Relaxed structures: AgLi2N

In AgLi2N, every Li atom was replaced by Na, In, Au or Hg. Each began in the structure of AgLi2N, and the atoms and the lattice relaxed within its symmetry.

AgIn2N (P4/mmm), unstable to distortion according to a learned potential, relaxed in PBEsol (Quantum ESPRESSO):
{"group": "P4/mmm", "cell": {"a": 4.759, "c": 4.202}, "sites": [["Ag", "1b", 0, 0, 0.5], ["In", "2f", 0, 0.5, 0], ["N", "1a", 0, 0, 0]]}

AgIn2N (P4/mmm), held on the lattice of AgLi2N, relaxed in PBEsol (Quantum ESPRESSO):
{"group": "P4/mmm", "cell": {"a": 3.908, "c": 4.089}, "sites": [["Ag", "1b", 0, 0, 0.5], ["In", "2f", 0, 0.5, 0], ["N", "1a", 0, 0, 0]]}
